Crystal record: Zn4TaPN6 (Cm)

This crystal was built from Zn2PN3 (Cmc21) by replacing 50% of the P by As in an ordered pattern, then replacing As by Ta.

Method
Structure relaxed by HSE06 in our DFT code. Relaxed separately: r2SCAN (our DFT code) and the machine-learned potential MACE-MPA-0.

Computing times, on virtual CPUs of a shared AMD EPYC server
Method | k-points | One run
HSE06 (our DFT code) | 3×3×3 | 62 s on 1 CPU
r2SCAN (our DFT code) | 5×5×5 | 75 s on 1 CPU
TASK (VASP) | 5×5×5 | not given
mBJ (VASP) | 5×5×5 | not given
DD-r2SCANH (VASP) | 3×3×3 | not given
HSE06+BSE (VASP) | 5×5×5 | not given
MACE-MPA-0 | n/a | under 1 s on 1 CPU
One run is the wall time to compute the 12-atom cell from scratch, at fixed geometry with those k-points, plus any analysis of its bands, orbitals and charges, which differs between methods. One run of DD-r2SCANH (VASP) leaves out the run for its permittivity. Semilocal runs correct the energies, forces and stresses of HSE06 (our DFT code) for a coarse k-mesh, and a single run's time leaves them out. The time of a method with +BSE in its name includes its semilocal bands and screening, but not the run whose gap it borrows.

The formation energy's elemental references include orthorhombic P. The HSE06 k-mesh is coarse, which can put its gap about 0.05 eV off.

Structure
The crystal is monoclinic (Cm). Its primitive cell in fractional coordinates:
a, b, c = 5.527, 5.527, 5.219 Å; α, β, γ = 90.16°, 89.84°, 60.68°
N 0.6126 0.3874 0.8793
N 0.3438 0.6562 0.31
N 0.9862 0.3318 0.3924
N 0.0508 0.6639 0.8912
N 0.6682 0.0138 0.3924
N 0.3361 0.9492 0.8912
Ta 0.6514 0.3486 0.4961
P 0.3271 0.6729 0.9889
Zn 0.0181 0.3268 0.0048
Zn 0.003 0.6706 0.5038
Zn 0.6732 0.9819 0.0048
Zn 0.3294 0.997 0.5038

Ta has 4 N at 1.88 to 2.01 Å; Zn has 4 N at 1.98 to 2.20 Å; P has 4 N at 1.63 to 1.69 Å.

Properties
Property | Method and value
Band gap (eV) | HSE06 gives 3.64, r2SCAN gives 2.73
Formation energy (eV/atom) | HSE06 gives −0.511, r2SCAN gives −0.604, MACE-MPA-0 gives −0.461
Volume per atom (Å³) | HSE06 gives 11.58, r2SCAN gives 11.50, MACE-MPA-0 gives 11.93
Bulk modulus (GPa) | MACE-MPA-0 gives 144
Harmonic-mean hole mass (m_e) | r2SCAN gives 1.10

In HSE06 the gap is indirect. Excitons were added by the Bethe-Salpeter equation (HSE06+BSE, in VASP), on r2SCAN bands moved rigidly to the gap of HSE06. The equation's k-mesh and limited bands can put its refractive index 5% off, or 10% near the absorption edge. HSE06's gap is often 1 to 3 eV too narrow in a wide-gap crystal, and about 1 eV in a thin film, which puts the excitons too low by as much, and an index up to 15% too high. In HSE06+BSE, the mean refractive index at 589 nm is 2.51.

Stability
At 0 K, HSE06 finds no imaginary vibration at the zone centre.